Relaxed structures: HgZn2S3

Films of HgZn2S3 with (11-20) faces were cut to different thicknesses. Each has the bulk's composition, and bare surfaces. Indices refer to the conventional cell of the ordered crystal (R3m). The in-plane lattice was held at the bulk's, and all atoms relaxed.

HgZn2S3 (R3m), relaxed in HSE06:
{"group": "R3m", "cell": {"a": 3.94, "c": 29.27}, "sites": [["Hg", "3a", 0, 0, 0.9977], ["S", "3a", 0, 0, 0.4726], ["S", "3a", 0, 0, 0.7012], ["S", "3a", 0, 0, 0.9114], ["Zn", "3a", 0, 0, 0.5528], ["Zn", "3a", 0, 0, 0.781]]}

The (11-20) surface of HgZn2S3 (R3m), 3.9 Å film, relaxed in HSE06:
12
Lattice="10.0178 -0.0122 0 -1.5413 6.6476 0 0 0 14.9437" pbc="T T F"
S 0.778 1.422 6.146
S 6.902 2.711 6.459
S 2.738 6.585 6.496
Zn 2.858 1.627 7.035
Zn 6.323 0.641 7.179
Hg 9.235 3.039 7.208
Hg 8.464 6.363 7.735
Zn 5.552 3.965 7.765
Zn 2.088 4.951 7.909
S 3.509 3.261 8.448
S 6.131 6.035 8.485
S 0.007 4.746 8.798

The (11-20) surface of HgZn2S3 (R3m), 3.9 Å film, relaxed in PBEsol:
12
Lattice="9.9358 0 0 -1.5207 6.5586 0 0 0 14.9437" pbc="T T F"
S 0.787 1.422 6.129
S 6.849 2.661 6.454
S 2.723 6.507 6.487
Zn 2.832 1.616 7.049
Zn 6.268 0.62 7.196
Hg 9.159 3.025 7.229
Zn 5.507 3.899 7.748
Hg 8.399 6.304 7.715
Zn 2.071 4.895 7.895
S 3.483 3.227 8.456
S 6.088 5.941 8.49
S 0.026 4.701 8.815

The (11-20) surface of HgZn2S3 (R3m), 3.9 Å film, relaxed in r2SCAN:
12
Lattice="10.0225 0.0061 0 -1.53 6.5985 0 0 0 14.9437" pbc="T T F"
S 0.801 1.439 6.124
S 6.908 2.681 6.464
S 2.754 6.543 6.506
Zn 2.859 1.62 7.035
Zn 6.319 0.629 7.193
Hg 9.235 3.055 7.236
Hg 8.47 6.355 7.708
Zn 5.554 3.928 7.751
Zn 2.094 4.919 7.909
S 3.519 3.244 8.438
S 6.143 5.98 8.48
S 0.036 4.738 8.82

The (11-20) surface of HgZn2S3 (R3m), 5.8 Å film, relaxed in HSE06:
18
Lattice="10.0178 -0.0122 0 -1.5413 6.6476 0 0 0 16.8875" pbc="T T F"
S 0.773 1.194 6.182
S 6.728 2.911 6.437
S 2.725 6.475 6.472
Hg 9.149 2.891 6.696
Zn 6.272 0.735 6.919
Zn 2.89 1.597 6.867
Hg 0.179 0.085 8.444
S 3.506 3.198 8.444
Zn 5.866 3.791 8.444
S -0.009 4.601 8.444
Zn 2.263 5.256 8.444
S 6.062 6.196 8.444
Zn 6.272 0.735 9.969
Zn 2.89 1.597 10.021
Hg 9.149 2.891 10.192
S 2.725 6.475 10.415
S 6.728 2.911 10.451
S 0.773 1.194 10.706

The (11-20) surface of HgZn2S3 (R3m), 5.8 Å film, relaxed in PBEsol:
18
Lattice="9.9358 0 0 -1.5207 6.5586 0 0 0 16.8875" pbc="T T F"
S 0.788 1.167 6.175
S 6.663 2.892 6.448
S 2.714 6.388 6.485
Hg 9.071 2.841 6.739
Zn 2.863 1.572 6.917
Zn 6.208 0.748 6.972
Hg 0.18 0.111 8.444
S 3.485 3.18 8.444
Zn 5.821 3.738 8.444
S 0.014 4.548 8.444
Zn 2.251 5.204 8.444
S 6.03 6.114 8.444
Zn 6.208 0.748 9.915
Zn 2.863 1.572 9.971
Hg 9.071 2.841 10.148
S 6.663 2.892 10.439
S 2.714 6.388 10.403
S 0.788 1.167 10.712

The (11-20) surface of HgZn2S3 (R3m), 5.8 Å film, relaxed in r2SCAN:
18
Lattice="10.0225 0.0061 0 -1.53 6.5985 0 0 0 16.8875" pbc="T T F"
S 0.809 1.185 6.165
S 6.715 2.913 6.446
S 2.743 6.439 6.485
Hg 9.137 2.849 6.699
Zn 2.896 1.594 6.893
Zn 6.259 0.754 6.953
Hg 0.203 0.088 8.444
S 3.519 3.196 8.444
Zn 5.867 3.786 8.444
S 0.025 4.553 8.444
Zn 2.267 5.228 8.444
S 6.078 6.172 8.444
Zn 6.259 0.754 9.935
Zn 2.896 1.594 9.994
Hg 9.137 2.849 10.188
S 6.715 2.913 10.442
S 2.743 6.439 10.402
S 0.809 1.185 10.723

The (11-20) surface of HgZn2S3 (R3m), 7.8 Å film, relaxed in HSE06:
24
Lattice="10.0178 -0.0122 0 -1.5413 6.6476 0 0 0 18.8312" pbc="T T F"
S 0.787 1.291 6.051
S 6.747 2.829 6.445
S 2.691 6.491 6.483
Hg 9.162 2.919 6.814
Zn 2.854 1.599 6.94
Zn 6.239 0.694 7.029
Hg -1.469 6.643 8.092
Zn 5.822 3.745 8.36
Zn 2.233 5.215 8.359
S 3.494 3.191 8.475
S -0.037 4.615 8.507
S 6.041 6.126 8.467
S 0.734 1.291 10.324
S 6.812 2.802 10.364
S 2.723 6.515 10.356
Zn 6.593 0.421 10.471
Zn 3.004 1.892 10.472
Hg -0.698 3.32 10.739
Zn 5.469 4.018 11.802
Zn 2.083 4.923 11.892
Hg 8.392 6.242 12.017
S 3.462 3.167 12.348
S 5.976 6.153 12.386
S 0.017 4.615 12.78

The (11-20) surface of HgZn2S3 (R3m), 7.8 Å film, relaxed in PBEsol:
24
Lattice="9.9358 0 0 -1.5207 6.5586 0 0 0 18.8312" pbc="T T F"
S 0.808 1.269 6.053
S 6.677 2.806 6.477
S 2.677 6.399 6.511
Hg 9.08 2.857 6.855
Zn 2.827 1.574 6.992
Zn 6.17 0.702 7.089
Hg 0.076 0.031 8.118
Zn 5.78 3.695 8.391
Zn 2.223 5.157 8.383
S 3.474 3.162 8.491
S -0.018 4.559 8.511
S 6.003 6.048 8.477
S 0.742 1.28 10.32
S 2.713 6.441 10.341
Zn 6.541 0.416 10.44
Zn 2.983 1.878 10.448
S 6.764 2.768 10.355
Hg -0.684 3.31 10.713
Zn 5.41 3.981 11.743
Zn 2.067 4.853 11.839
Hg 8.319 6.137 11.976
S 3.437 3.12 12.32
S 5.916 6.085 12.355
S 0.047 4.548 12.779

The (11-20) surface of HgZn2S3 (R3m), 7.8 Å film, relaxed in r2SCAN:
24
Lattice="10.0225 0.0061 0 -1.53 6.5985 0 0 0 18.8312" pbc="T T F"
S 0.823 1.294 6.033
S 6.735 2.823 6.465
S 2.707 6.45 6.506
Hg 9.155 2.89 6.832
Zn 2.856 1.592 6.965
Zn 6.226 0.706 7.065
Hg 0.077 0.001 8.076
Zn 5.824 3.729 8.378
Zn 2.243 5.185 8.373
S 3.507 3.18 8.479
S -0.006 4.58 8.517
S 6.052 6.095 8.47
S 0.759 1.281 10.314
S 6.817 2.795 10.361
S 2.742 6.479 10.352
Zn 6.589 0.43 10.454
Zn 3.008 1.886 10.458
Hg -0.688 3.3 10.756
Zn 5.461 4.006 11.767
Zn 2.091 4.892 11.866
Hg 8.39 6.189 11.999
S 3.472 3.151 12.325
S 5.97 6.122 12.366
S 0.058 4.593 12.798
